Relaxed structures: MgZn2S3

In MgZn2S3, every S atom was replaced by O or Se. Each began in the structure of MgZn2S3, and the atoms and the lattice relaxed within its symmetry.

MgZn2S3 (I-4m2), relaxed in WC (SIESTA):
{"group": "I-4m2", "cell": {"a": 3.877, "c": 16.555}, "sites": [["Mg", "2a", 0, 0, 0], ["S", "2c", 0, 0.5, 0.25], ["S", "4f", 0, 0.5, 0.5898], ["Zn", "4e", 0, 0, 0.3298]]}

MgZn2O3 (I-4m2), relaxed in PBEsol (VASP):
{"group": "I-4m2", "cell": {"a": 3.242, "c": 13.527}, "sites": [["Mg", "2a", 0, 0, 0], ["O", "2c", 0, 0.5, 0.25], ["O", "4f", 0, 0.5, 0.5824], ["Zn", "4e", 0, 0, 0.3336]]}

MgZn2O3 (I-4m2), relaxed in WC (SIESTA):
{"group": "I-4m2", "cell": {"a": 3.245, "c": 13.575}, "sites": [["Mg", "2a", 0, 0, 0], ["O", "2c", 0, 0.5, 0.25], ["O", "4f", 0, 0.5, 0.5833], ["Zn", "4e", 0, 0, 0.3329]]}

MgZn2Se3 (I-4m2), relaxed in WC (SIESTA):
{"group": "I-4m2", "cell": {"a": 4.089, "c": 17.341}, "sites": [["Mg", "2a", 0, 0, 0], ["Se", "2c", 0, 0.5, 0.25], ["Se", "4f", 0, 0.5, 0.5895], ["Zn", "4e", 0, 0, 0.3302]]}

MgZn2Se3 (I-4m2), held on the lattice of MgZn2S3, relaxed in PBEsol (VASP):
{"group": "I-4m2", "cell": {"a": 3.849, "c": 16.444}, "sites": [["Mg", "2a", 0, 0, 0], ["Se", "2c", 0, 0.5, 0.25], ["Se", "4f", 0, 0.5, 0.5891], ["Zn", "4e", 0, 0, 0.3304]]}

MgZn2Se3 (I-4m2), held on the lattice of MgZn2S3, relaxed in WC (SIESTA):
{"group": "I-4m2", "cell": {"a": 3.877, "c": 16.559}, "sites": [["Mg", "2a", 0, 0, 0], ["Se", "2c", 0, 0.5, 0.25], ["Se", "4f", 0, 0.5, 0.5886], ["Zn", "4e", 0, 0, 0.3305]]}
